Na2Fe2OS2 (I4/mmm)

Na2Fe2OS2 was derived from Na2Fe2OSe2 (I4/mmm) by replacing Se by S.

The geometry is from r2SCAN (500 eV cutoff) under symmetry constraints. Values from PBEsol and the machine-learned potential CHGNet 0.3.0 follow a separate relaxation.

Computing times, on virtual CPUs of a shared Intel Xeon server
Method | k-points | One run
r2SCAN | 9×9×9 | 3.2 min on 1 CPU
PBEsol | 9×9×9 | 1.7 min on 1 CPU
r2SCAN (second run) | 9×9×9 | 66 s on 2 CPUs
HSE06 | 7×7×7 | 47 s on 8 CPUs
CHGNet 0.3.0 | n/a | under 1 s on 1 CPU
PBEsol+DMFT (w2dynamics) | 10×10×10 | not given
One run is the wall time to compute the 7-atom cell from scratch, at fixed geometry with those k-points, plus any analysis of its bands, orbitals and charges, which differs between methods. DMFT's k-points and times are for primitive cells, which can have fewer atoms, and one run covers its bands and all the iterations of its loop.

r2SCAN tends to overstate a metal's moments. The formation energy's elemental references include the S8 molecule. Bulk Na2Fe2OS2 was computed with parallel spins. At its relaxed geometry under PBEsol, the lower of two antiparallel starts ends about 20 meV per magnetic atom higher, and no other order was tried. That test may not hold for r2SCAN, which finds much larger moments. A review of the runs doubts the band gap from r2SCAN and r2SCAN (second run), as the run may have ended in a false, metastable or unconverged electronic or spin state.

The crystal is tetragonal (I4/mmm). Its primitive cell in POSCAR format:
Na2Fe2OS2
1.0
0 -4.005 0
-4.005 0 0
2.0025 -2.0025 -7.0151
O Na Fe S
1 2 2 2
Direct
0 0 0
0.1751 0.8249 0.6498
0.8249 0.1751 0.3502
0.5 0 0
0 0.5 0
0.378 0.622 0.2441
0.622 0.378 0.7559

At 0 K, r2SCAN finds no imaginary vibration at the zone centre, though CHGNet 0.3.0 finds it unstable, with imaginary vibration at the zone centre (down to 78i cm⁻¹).

Method | Formation energy (eV/atom) | Spin moment per atom (μB) | Volume per atom (Å³) | Bulk modulus (GPa)
r2SCAN | −1.096 | 1.14 | 16.08 | n/a
PBEsol | −0.814 | 0.95 | 15.15 | 46
CHGNet 0.3.0 | n/a | n/a | 16.74 | 50

It has no band gap in r2SCAN, and the states at the Fermi level are mainly Fe d. Dynamical mean-field theory (PBEsol+DMFT in w2dynamics; U = 7.2 eV and J = 0.82 eV on Fe d; a static U of 8 eV on O p and 3 eV on S p) describes the paramagnet at 600 K. Such results depend on U and J, and a gap is typically 0.6 eV off. The paramagnet is an insulator, whose states are 48% Fe d just below the gap and 93% just above. It has a gap of about 1.0 eV and unscreened d moments of up to 3.6 μB.

The measured lattice constant a is 4.04222 Å (Gamon et al., 2020), while r2SCAN gives 4.005 Å. The measured lattice constant c is 14.0732 Å (Gamon et al., 2020), while r2SCAN gives 14.030 Å.